Tetragonal NiVPt from first principles

This crystal was built from NiSi2 (Fm-3m) by replacing Si by Cu, then replacing Cu by Pt, then making a 1 + 1 superlattice of Pt and V (001) planes.

Method
PBEsol: plane-wave DFT (Quantum ESPRESSO), gave the structure
MACE-MPA-0: machine-learned potential, relaxed for itself
LAK: meta-GGA DFT (VASP), at the PBEsol geometry

Computing times, on virtual CPUs of a shared server
Method | k-points | One run
PBEsol (Quantum ESPRESSO) | 9×9×7 | 1.8 min on 8 CPUs
LAK (VASP) | 9×9×7 | not given
MACE-MPA-0 | n/a | under 1 s on 1 CPU
One run is the wall time to compute the 6-atom cell from scratch, at fixed geometry with those k-points, plus any analysis of its bands, orbitals and charges, which differs between methods.

The density of states is a broadened average over interpolated bands, and can be 20% or more from the value at the Fermi level itself. The spins were started parallel, and another order may lie lower.

Structure
The crystal is tetragonal (P4/nmm). Its primitive cell in extended XYZ format, in Å:
6
Lattice="0 -4.0186 0 -4.0186 0 0 0 0 -5.3645" pbc="T T T"
V -2.009 0 -4.023
V 0 -2.009 -4.023
Pt 0 -2.009 -1.341
Pt -2.009 0 -1.341
Ni 0 0 -5.202
Ni -2.009 -2.009 -2.844

Properties
Formation energy (eV/atom): PBEsol gives 0.168, MACE-MPA-0 gives 0.158
Spin moment per atom (μB): PBEsol gives 0.24, LAK gives 0.39
Volume per atom (Å³): PBEsol gives 14.44, MACE-MPA-0 gives 15.12
Bulk modulus (GPa): MACE-MPA-0 gives 151
Density of states within 0.4 eV of E_F (states/eV per atom): PBEsol gives 1.13, LAK gives 0.65

It has no band gap in PBEsol, and the states at the Fermi level are mainly V d and Ni d.

Stability
At 0 K, MACE-MPA-0 finds no imaginary vibration in a supercell of 48 atoms. In PBEsol it is unstable against its elements.